Computed properties of RbLiSO (P3m1)

This crystal was derived from KLiSO (P3m1; itself made from LiO by substitution) by replacing K by Rb.

Method
PBE: plane-wave DFT (Quantum ESPRESSO), gave the structure
HSE06: hybrid DFT (VASP), at the PBE geometry
SevenNet-0: machine-learned potential, relaxed for itself
LAK: meta-GGA DFT (VASP), relaxed for itself

Computing times, on virtual CPUs of a shared server
Method | k-points | One run
PBE (Quantum ESPRESSO) | 7×7×3 | 3.5 min on 1 CPU
LAK (VASP) | 7×7×3 | not given
HSE06 (VASP) | 4×4×2 | not given
SevenNet-0 | n/a | under 1 s on 1 CPU
One run is the wall time to compute the 8-atom cell from scratch, at fixed geometry with those k-points, plus any analysis of its bands, orbitals and charges, which differs between methods.

A machine-learned potential finds that this structure, once disturbed, distorts and gains at least 146 meV per atom. The formation energy's elemental references include the S8 molecule.

Properties
Property | Method and value
Band gap (eV) | PBE gives 0.90, HSE06 gives 2.05, LAK gives 0.97
Formation energy (eV/atom) | PBE gives −0.970, SevenNet-0 gives −0.945, LAK gives −1.146
Volume per atom (Å³) | PBE gives 23.46, SevenNet-0 gives 24.56, LAK gives 22.82
Harmonic-mean electron mass (m_e) | PBE gives 0.973
Harmonic-mean hole mass (m_e) | PBE gives 2.67

In PBE the gap is direct; the valence edge is mainly S p and O p.

Stability
At 0 K, SevenNet-0 finds it unstable against strain.

Structure
data_RbLiSO
_symmetry_space_group_name_H-M 'P3m1'
_symmetry_Int_Tables_number 156
_cell_length_a 4.628
_cell_length_b 4.628
_cell_length_c 10.12
_cell_angle_alpha 90
_cell_angle_beta 90
_cell_angle_gamma 120
loop_
_atom_site_label
_atom_site_fract_x
_atom_site_fract_y
_atom_site_fract_z
Li1 0 0 0.1603
Li2 0.3333 0.6667 0.0251
O1 0.6667 0.3333 0.3117
O2 0.3333 0.6667 0.8538
S1 0.3333 0.6667 0.6843
S2 0.6667 0.3333 0.1481
Rb1 0 0 0.4903
Rb2 0.6667 0.3333 0.8263